Relaxed structures: WMoS2Se2

One point defect at a time was put into WMoS2Se2: W-on-Mo antisite (next to 5 S and 1 Se); Mo-on-W antisite (next to 2 S and 4 Se). The perfect cell has 24 atoms. Its lattice was held, and the atoms relaxed.

A neutral W-on-Mo antisite (next to 5 S and 1 Se) in WMoS2Se2 (Cm), 24-atom cell, relaxed in PBE+D3(BJ) (VASP):
24
Lattice="-5.5638 3.2146 0.0006 5.5638 3.2146 -0.0006 2.6832 1.6073 -12.4662" pbc="T T T"
Se 1.811 3.214 -11.018
Se 1.807 6.429 -11.016
S -0.981 4.82 -10.853
S 4.583 4.823 -10.853
Mo 3.672 3.214 -9.305
Mo 0.864 4.817 -9.307
Mo 6.427 4.827 -9.308
W 3.677 6.429 -9.303
S 1.807 3.214 -7.783
S -0.979 4.82 -7.75
S 4.585 4.823 -7.751
S 1.808 6.429 -7.783
Se 0.881 1.608 -4.834
Se -1.906 3.215 -4.801
Se 3.658 3.215 -4.802
Se 0.881 4.822 -4.834
W -0.959 1.607 -3.099
W -3.776 3.215 -3.1
W 1.788 3.215 -3.1
W -0.959 4.822 -3.098
S 0.882 1.607 -1.556
S 0.882 4.822 -1.556
Se -1.909 3.214 -1.392
Se 3.655 3.215 -1.393

A neutral Mo-on-W antisite (next to 2 S and 4 Se) in WMoS2Se2 (Cm), 24-atom cell, relaxed in PBE+D3(BJ) (VASP):
24
Lattice="-5.5638 3.2146 0.0006 5.5638 3.2146 -0.0006 2.6832 1.6073 -12.4662" pbc="T T T"
Se 1.811 3.214 -11.015
Se 1.811 6.429 -11.015
S -0.981 4.821 -10.851
S 4.583 4.822 -10.852
Mo 3.677 3.214 -9.305
Mo 0.861 4.821 -9.307
Mo 6.424 4.822 -9.307
Mo 3.677 6.429 -9.304
S 1.807 3.214 -7.786
S -0.978 4.822 -7.753
S 4.585 4.821 -7.753
S 1.806 6.429 -7.785
Se 0.882 1.61 -4.831
Se -1.906 3.215 -4.796
Se 3.655 3.215 -4.8
Se 0.882 4.82 -4.831
W -0.956 1.602 -3.097
W -3.781 3.215 -3.098
Mo 1.788 3.215 -3.102
W -0.956 4.827 -3.097
S 0.882 1.607 -1.559
S 0.882 4.822 -1.559
Se -1.908 3.215 -1.395
Se 3.651 3.215 -1.395
